Relaxed structures: WMoS4

A uniaxial stress strained WMoS4 along [11-20]. Positive strain is tensile. The atoms and the rest of the lattice relaxed, so that the only stress is the imposed one.

WMoS4 (P-6m2), -2% uniaxial strain along [11-20], relaxed in PBE+D3(BJ) (VASP):
{"group": "Amm2", "cell": {"a": 12.132, "b": 3.088, "c": 5.481}, "sites": [["Mo", "2a", 0, 0, 0.3329], ["S", "4c", 0.1296, 0, 0.6648], ["S", "4c", 0.3694, 0, 0.3352], ["W", "2b", 0.5, 0, 0.6671]]}

WMoS4 (P-6m2), -1% uniaxial strain along [11-20], relaxed in PBE+D3(BJ) (VASP):
{"group": "Amm2", "cell": {"a": 12.116, "b": 3.119, "c": 5.469}, "sites": [["Mo", "2a", 0, 0, 0.3331], ["S", "4c", 0.1294, 0, 0.6657], ["S", "4c", 0.3696, 0, 0.3343], ["W", "2b", 0.5, 0, 0.6669]]}

WMoS4 (P-6m2), +1% uniaxial strain along [11-20], relaxed in PBE+D3(BJ) (VASP):
{"group": "Amm2", "cell": {"a": 12.085, "b": 3.182, "c": 5.445}, "sites": [["Mo", "2a", 0, 0, 0.6664], ["S", "4c", 0.1291, 0, 0.3323], ["S", "4c", 0.37, 0, 0.6677], ["W", "2b", 0.5, 0, 0.3336]]}

WMoS4 (P-6m2), +2% uniaxial strain along [11-20], relaxed in PBE+D3(BJ) (VASP):
{"group": "Amm2", "cell": {"a": 12.068, "b": 3.214, "c": 5.433}, "sites": [["Mo", "2a", 0, 0, 0.6661], ["S", "4c", 0.1289, 0, 0.3312], ["S", "4c", 0.3701, 0, 0.6688], ["W", "2b", 0.5, 0, 0.3339]]}

WMoS4 (P-6m2), +2% uniaxial strain along [11-20], other dimensions held, relaxed in PBE+D3(BJ) (VASP):
{"group": "Amm2", "cell": {"a": 12.101, "b": 3.214, "c": 5.458}, "sites": [["Mo", "2a", 0, 0, 0.6662], ["S", "4c", 0.1284, 0, 0.3317], ["S", "4c", 0.3707, 0, 0.6683], ["W", "2b", 0.5, 0, 0.3337]]}
